Trigonal C2Ge5Si5 from first principles

This crystal was derived from Sn2Ge5Si5 (P3m1; itself made from Si by substitution) by replacing Sn by C.

GPAW relaxed the cell in PBE, with GPAW's PBE PAW data sets, plane waves to 550 eV, Gaussian smearing of 0.1 eV. A copy was also relaxed with the machine-learned potential MACE-MPA-0.

Computing times, on virtual CPUs of a shared server
Method | k-points | One run
PBE (GPAW) | 7×7×1 | 2.9 min on 2 CPUs
HSE06 (VASP) | 4×4×1 | not given
MACE-MPA-0 | n/a | under 1 s on 1 CPU
One run is the wall time to compute the 12-atom cell from scratch, at fixed geometry with those k-points, plus any analysis of its bands, orbitals and charges, which differs between methods.

The formation energy's elemental references include diamond-cubic C.

data_C2Ge5Si5
_symmetry_space_group_name_H-M 'P3m1'
_symmetry_Int_Tables_number 156
_cell_length_a 3.727
_cell_length_b 3.727
_cell_length_c 18.374
_cell_angle_alpha 90
_cell_angle_beta 90
_cell_angle_gamma 120
loop_
_atom_site_label
_atom_site_fract_x
_atom_site_fract_y
_atom_site_fract_z
Si1 0 0 0.8514
Si2 0.6667 0.3333 0.529
Si3 0 0 0.3949
Si4 0 0 0.2669
Si5 0.3333 0.6667 0.0859
Ge1 0.6667 0.3333 0.9023
Ge2 0.3333 0.6667 0.7143
Ge3 0.3333 0.6667 0.5796
Ge4 0.3333 0.6667 0.2171
Ge5 0.6667 0.3333 0.0361
C1 0 0 0.7479
C2 0.6667 0.3333 0.4246

At 0 K, MACE-MPA-0 finds no imaginary vibration in a supercell of 48 atoms. In PBE it is unstable against its elements.

Property | PBE | MACE-MPA-0
Formation energy (eV/atom) | 0.351 | 0.308
Volume per atom (Å³) | 18.42 | 18.04
Bulk modulus (GPa) | n/a | 86

It has no band gap in PBE.